Relaxed structures: InGa3Al2P6

In InGa3Al2P6, one Al atom in 4 (site 1 of 2) was replaced by Zn or Cd. All runs used one cell of 24 atoms, in which the atoms and the lattice relaxed.

InGa3Al2P6 (Pmm2), relaxed in PBEsol (VASP):
{"group": "Pmm2", "cell": {"a": 3.898, "b": 3.902, "c": 16.592}, "sites": [["Al", "1a", 0, 0, 0.6712], ["Al", "1d", 0.5, 0.5, 0.158], ["Ga", "1a", 0, 0, 0.9953], ["Ga", "1d", 0.5, 0.5, 0.5086], ["Ga", "1d", 0.5, 0.5, 0.8337], ["In", "1a", 0, 0, 0.3335], ["P", "1b", 0, 0.5, 0.0765], ["P", "1b", 0, 0.5, 0.4284], ["P", "1b", 0, 0.5, 0.7524], ["P", "1c", 0.5, 0, 0.2382], ["P", "1c", 0.5, 0, 0.5898], ["P", "1c", 0.5, 0, 0.9144]]}

Zn substituting for Al (site 1 of 2) in InGa3Al2P6 (Pmm2), 1 in 4, relaxed in r2SCAN (VASP):
24
Lattice="-3.8905 3.891 0 -3.8905 -3.891 0 3.8905 0 16.7203" pbc="T T T"
P -3.888 -1.946 1.276
P -3.893 1.946 1.276
Zn -1.945 -1.946 2.619
Al -1.945 1.946 2.632
P -5.836 0.007 3.964
P -1.945 -0.007 3.964
In -3.89 0 5.547
In 0 0 5.547
P -3.885 -1.946 7.172
P -3.895 1.946 7.172
Ga -1.945 -1.946 8.515
Ga -1.945 1.946 8.504
P -1.945 0.003 9.876
P 1.945 -0.003 9.876
Al -3.89 0 11.232
Al 0 0 11.232
P -0.003 -1.946 12.582
P 0.003 1.946 12.582
Ga -1.945 1.946 13.942
Ga -1.945 -1.946 13.952
P -1.945 0.006 15.291
P 1.945 -0.006 15.291
Ga -3.89 0 16.662
Ga 0 0 16.662

Zn substituting for Al (site 1 of 2) in InGa3Al2P6 (Pmm2), 1 in 4, relaxed in PBEsol (VASP):
24
Lattice="-3.8797 3.8809 0 -3.8797 -3.8809 0 3.8797 0 16.6808" pbc="T T T"
P -3.87 -1.94 1.277
P -3.889 1.94 1.277
Zn -1.94 -1.94 2.609
Al -1.94 1.94 2.631
P -5.82 0.019 3.952
P -1.94 -0.019 3.952
In -3.88 0 5.532
In 0 0 5.532
P -3.876 -1.94 7.148
P -3.884 1.94 7.148
Ga -1.94 -1.94 8.488
Ga -1.94 1.94 8.478
P -1.94 0.003 9.844
P 1.94 -0.003 9.844
Al -3.88 0 11.205
Al 0 0 11.205
P -0.003 -1.94 12.56
P 0.003 1.94 12.56
Ga -1.94 -1.94 13.926
Ga -1.94 1.94 13.914
P -1.94 0.006 15.26
P 1.94 -0.006 15.26
Ga -3.88 0 16.625
Ga 0 0 16.625

Cd substituting for Al (site 1 of 2) in InGa3Al2P6 (Pmm2), 1 in 4, relaxed in r2SCAN (VASP):
24
Lattice="-3.913 3.909 0 -3.913 -3.909 0 3.913 0 16.8824" pbc="T T T"
P -4.009 -1.954 1.179
P -3.817 1.954 1.179
Cd -1.956 -1.954 2.657
Al -1.956 1.954 2.656
P -5.869 -0.105 4.128
P -1.956 0.105 4.128
In -3.913 0 5.684
In 0 0 5.684
P -3.893 -1.954 7.3
P -3.933 1.954 7.3
Ga -1.956 1.954 8.61
Ga -1.956 -1.954 8.65
P -1.956 0.01 9.99
P 1.956 -0.01 9.99
Al -3.913 0 11.336
Al 0 0 11.336
P -0.011 -1.954 12.679
P 0.011 1.954 12.679
Ga -1.956 1.954 14.015
Ga -1.956 -1.954 14.06
P -1.956 0.024 15.375
P 1.956 -0.024 15.375
Ga -3.913 0 16.741
Ga 0 0 16.741

Cd substituting for Al (site 1 of 2) in InGa3Al2P6 (Pmm2), 1 in 4, relaxed in PBEsol (VASP):
24
Lattice="-3.9038 3.8992 0 -3.9038 -3.8992 0 3.9038 0 16.8207" pbc="T T T"
P -3.988 -1.95 1.182
P -3.819 1.95 1.182
Cd -1.952 -1.95 2.644
Al -1.952 1.95 2.649
P -5.856 -0.089 4.105
P -1.952 0.089 4.105
In -3.904 0 5.657
In 0 0 5.657
P -3.884 -1.95 7.265
P -3.923 1.95 7.265
Ga -1.952 -1.95 8.611
Ga -1.952 1.95 8.57
P -1.952 0.011 9.944
P 1.952 -0.011 9.944
Al -3.904 0 11.295
Al 0 0 11.295
P -0.012 -1.95 12.642
P 0.012 1.95 12.642
Ga -1.952 -1.95 14.017
Ga -1.952 1.95 13.971
P -1.952 0.023 15.327
P 1.952 -0.023 15.327
Ga -3.904 0 16.687
Ga 0 0 16.687
